Relaxed structures: RbLiZrF6

In RbLiZrF6, every Li atom was replaced by Na, K or Ag. Each began in the structure of RbLiZrF6, and the atoms and the lattice relaxed within its symmetry.

RbLiZrF6 (P312), relaxed in LDA (SIESTA):
{"group": "P312", "cell": {"a": 5.262, "c": 5.824}, "sites": [["F", "6l", 0.0031, 0.3844, 0.307], ["Li", "1d", "1/3", "2/3", 0.5], ["Rb", "1a", 0, 0, 0], ["Zr", "1f", "2/3", "1/3", 0.5]]}

RbNaZrF6 (P312), relaxed in PBEsol (our DFT code):
{"group": "P312", "cell": {"a": 5.873, "c": 5.772}, "sites": [["F", "6l", 0.3964, 0.0377, 0.3042], ["Na", "1d", "1/3", "2/3", 0.5], ["Rb", "1a", 0, 0, 0], ["Zr", "1f", "2/3", "1/3", 0.5]]}

RbNaZrF6 (P312), relaxed in LDA (SIESTA):
{"group": "P312", "cell": {"a": 5.746, "c": 5.292}, "sites": [["F", "6l", 0.3958, 0.0299, 0.2886], ["Na", "1d", "1/3", "2/3", 0.5], ["Rb", "1a", 0, 0, 0], ["Zr", "1f", "2/3", "1/3", 0.5]]}

RbKZrF6 (P312), relaxed in PBEsol (our DFT code):
{"group": "P312", "cell": {"a": 6.344, "c": 5.429}, "sites": [["F", "6l", 0.4037, 0.0682, 0.2935], ["K", "1d", "1/3", "2/3", 0.5], ["Rb", "1a", 0, 0, 0], ["Zr", "1f", "2/3", "1/3", 0.5]]}

RbKZrF6 (P312), relaxed in LDA (SIESTA) (doubtful: it relaxed to a cell whose proportions differ from the given one's by over 8%):
{"group": "P312", "cell": {"a": 6.255, "c": 4.722}, "sites": [["F", "6l", 0.4039, 0.0609, 0.2677], ["K", "1d", "1/3", "2/3", 0.5], ["Rb", "1a", 0, 0, 0], ["Zr", "1f", "2/3", "1/3", 0.5]]}

RbAgZrF6 (P312), relaxed in PBEsol (our DFT code):
{"group": "P312", "cell": {"a": 6.054, "c": 5.691}, "sites": [["Ag", "1d", "1/3", "2/3", 0.5], ["F", "6l", 0.3983, 0.0533, 0.2992], ["Rb", "1a", 0, 0, 0], ["Zr", "1f", "2/3", "1/3", 0.5]]}

RbAgZrF6 (P312), relaxed in LDA (SIESTA) (doubtful: it relaxed to a cell whose proportions differ from the given one's by over 8%):
{"group": "P312", "cell": {"a": 6.019, "c": 4.904}, "sites": [["Ag", "1d", "1/3", "2/3", 0.5], ["F", "6l", 0.4029, 0.0476, 0.2712], ["Rb", "1a", 0, 0, 0], ["Zr", "1f", "2/3", "1/3", 0.5]]}
